Relaxed structures: Hf2CSi

The amount of Sn in Hf2CSi was varied, by putting it in place of one Si atom in cells of 32 and 16 atoms. In each cell the atoms and the lattice relaxed.

Sn substituting for Si in Hf2CSi (Imm2), 12.5% Sn, relaxed in r2SCAN (VASP):
{"group": "Fmm2", "cell": {"a": 12.49, "b": 15.221, "c": 10.005}, "sites": [["C", "8b", 0.25, 0.25, 0.1346], ["C", "8c", 0, 0.2459, 0.6334], ["C", "8d", 0.1245, 0, 0.8851], ["C", "8d", 0.132, 0, 0.4039], ["Hf", "8c", 0, 0.0979, 0.5026], ["Hf", "8c", 0, 0.1029, 0.996], ["Hf", "16e", 0.1241, 0.1474, 0.7526], ["Hf", "16e", 0.1285, 0.16, 0.2563], ["Hf", "16e", 0.2484, 0.0985, 0.0058], ["Si", "4a", 0, 0, 0.754], ["Si", "8d", 0.2454, 0, 0.2595], ["Si", "16e", 0.1259, 0.2479, 0.5035], ["Sn", "4a", 0, 0, 0.231]]}

Sn substituting for Si in Hf2CSi (Imm2), 12.5% Sn, relaxed in PBEsol (VASP):
{"group": "Fmm2", "cell": {"a": 12.43, "b": 15.081, "c": 9.956}, "sites": [["C", "8b", 0.25, 0.25, 0.1357], ["C", "8c", 0, 0.2465, 0.6347], ["C", "8d", 0.1244, 0, 0.8863], ["C", "8d", 0.1317, 0, 0.4041], ["Hf", "8c", 0, 0.0977, 0.503], ["Hf", "8c", 0, 0.1027, 0.9954], ["Hf", "16e", 0.1244, 0.1481, 0.7522], ["Hf", "16e", 0.1282, 0.1595, 0.2561], ["Hf", "16e", 0.2482, 0.0983, 0.0058], ["Si", "4a", 0, 0, 0.7527], ["Si", "8d", 0.246, 0, 0.2585], ["Si", "16e", 0.1258, 0.2483, 0.5029], ["Sn", "4a", 0, 0, 0.2316]]}

Sn substituting for Si in Hf2CSi (Imm2), 25% Sn, relaxed in r2SCAN (VASP):
{"group": "Fmm2", "cell": {"a": 6.272, "b": 15.366, "c": 10.072}, "sites": [["C", "8c", 0, 0.2497, 0.4919], ["C", "8d", 0.2399, 0, 0.2198], ["Hf", "8c", 0, 0.098, 0.6213], ["Hf", "8c", 0, 0.1024, 0.128], ["Hf", "16e", 0.2457, 0.1559, 0.3712], ["Si", "4a", 0, 0, 0.3643], ["Si", "8b", 0.25, 0.25, 0.1222], ["Sn", "4a", 0, 0, 0.8908]]}

Sn substituting for Si in Hf2CSi (Imm2), 25% Sn, relaxed in PBEsol (VASP):
{"group": "Fmm2", "cell": {"a": 6.242, "b": 15.234, "c": 10.014}, "sites": [["C", "8c", 0, 0.2498, 0.4906], ["C", "8d", 0.2405, 0, 0.2194], ["Hf", "8c", 0, 0.0979, 0.6212], ["Hf", "8c", 0, 0.1023, 0.1278], ["Hf", "16e", 0.2456, 0.1559, 0.3716], ["Si", "4a", 0, 0, 0.3652], ["Si", "8b", 0.25, 0.25, 0.1229], ["Sn", "4a", 0, 0, 0.8905]]}
